Relaxed structures: TaVO5

In TaVO5, one V atom in 4 was replaced by Ti or W. All runs used one cell of 28 atoms, in which the atoms and the lattice relaxed.

Ti substituting for V in TaVO5 (Pnma), 1 in 4, spin-polarized, relaxed in r2SCAN (VASP):
28
Lattice="0 5.5768 0 -0.0335 0 7.0183 11.983 0 -0.0573" pbc="T T T"
O 5.951 2.793 -0.005
O 5.951 5.572 -0.005
O 8.356 1.394 0.231
V 1.877 4.183 0.207
Ta 6.672 1.394 1.094
O 1.557 2.802 1.145
O 1.557 5.564 1.145
O 11.153 1.394 1.196
O 4.983 1.394 2.217
Ta 0.701 1.394 2.396
O 7.355 2.797 2.418
O 7.355 5.568 2.418
V 7.807 4.183 3.294
O 2.466 1.394 3.369
O 0.038 2.797 3.505
O 9.518 4.183 3.517
O 0.038 5.568 3.505
V 4.14 1.394 3.691
O 4.565 2.791 4.582
Ta 11.211 4.183 4.576
O 4.565 5.574 4.582
O 6.97 4.183 4.797
O 10.437 2.817 5.722
O 10.437 5.549 5.722
O 0.85 4.183 5.83
Ta 5.266 4.183 5.864
O 3.501 4.183 6.733
Ti 10.067 1.394 6.75

Ti substituting for V in TaVO5 (Pnma), 1 in 4, spin-polarized, relaxed in PBEsol (VASP):
28
Lattice="0 5.5696 0 -0.0305 0 7.0229 11.9838 0 -0.0522" pbc="T T T"
O 5.951 2.789 -0.002
O 5.951 5.565 -0.002
O 8.362 1.392 0.229
V 1.873 4.177 0.209
Ta 6.68 1.392 1.099
O 1.552 2.797 1.144
O 1.552 5.558 1.144
O 11.154 1.392 1.201
O 5.009 1.392 2.237
Ta 0.701 1.392 2.393
O 7.373 2.794 2.411
O 7.373 5.56 2.411
O 2.475 1.392 3.343
V 7.808 4.177 3.298
O 0.041 2.795 3.507
O 0.041 5.56 3.507
O 9.512 4.177 3.553
V 4.142 1.392 3.696
O 4.551 2.786 4.598
Ta 11.22 4.177 4.589
O 4.551 5.568 4.598
O 6.947 4.177 4.788
O 10.444 2.811 5.733
O 10.444 5.544 5.733
O 0.848 4.177 5.837
Ta 5.261 4.177 5.871
O 3.5 4.177 6.739
Ti 10.076 1.392 6.758

W substituting for V in TaVO5 (Pnma), 1 in 4, spin-polarized, relaxed in r2SCAN (VASP):
28
Lattice="0 5.5882 0 -0.0268 0 7.0264 12.0252 0 -0.0457" pbc="T T T"
O 5.997 2.796 0.04
O 5.997 5.587 0.04
V 1.864 4.191 0.145
O 8.398 1.397 0.182
O 1.505 0.003 1.1
O 1.505 2.791 1.1
Ta 6.591 1.397 1.185
O 11.121 1.397 1.198
O 5.014 1.397 2.277
Ta 0.873 1.397 2.353
O 7.454 2.796 2.41
O 7.454 5.587 2.41
V 7.85 4.191 3.307
O 0.005 0.017 3.44
O 2.445 1.397 3.42
O 0.005 2.777 3.44
O 9.564 4.191 3.613
V 4.161 1.397 3.79
Ta 11.365 4.191 4.404
O 4.57 0.004 4.661
O 4.57 2.79 4.661
O 6.954 4.191 4.782
O 10.476 2.835 5.792
O 0.839 4.191 5.753
O 10.476 5.547 5.792
Ta 5.311 4.191 5.93
W 10.098 1.397 6.753
O 3.516 4.191 6.771

W substituting for V in TaVO5 (Pnma), 1 in 4, spin-polarized, relaxed in PBEsol (VASP):
28
Lattice="0 5.583 0 -0.0231 0 7.0288 12.0254 0 -0.0395" pbc="T T T"
O 5.992 2.792 0.048
O 5.992 5.582 0.048
V 1.859 4.187 0.144
O 8.402 1.396 0.188
O 1.505 2.795 1.098
O 1.505 5.58 1.098
Ta 6.608 1.396 1.194
O 11.136 1.396 1.197
O 5.048 1.396 2.314
Ta 0.867 1.396 2.353
O 7.469 2.796 2.401
O 7.469 5.578 2.401
V 7.851 4.187 3.309
O 0.013 0.017 3.439
O 2.459 1.396 3.397
O 0.013 2.775 3.439
O 9.563 4.187 3.636
V 4.161 1.396 3.8
Ta 11.362 4.187 4.418
O 4.553 0.01 4.681
O 4.553 2.782 4.681
O 6.925 4.187 4.768
O 10.483 2.833 5.79
O 0.832 4.187 5.763
O 10.483 5.542 5.79
Ta 5.314 4.187 5.939
W 10.107 1.396 6.757
O 3.507 4.187 6.767
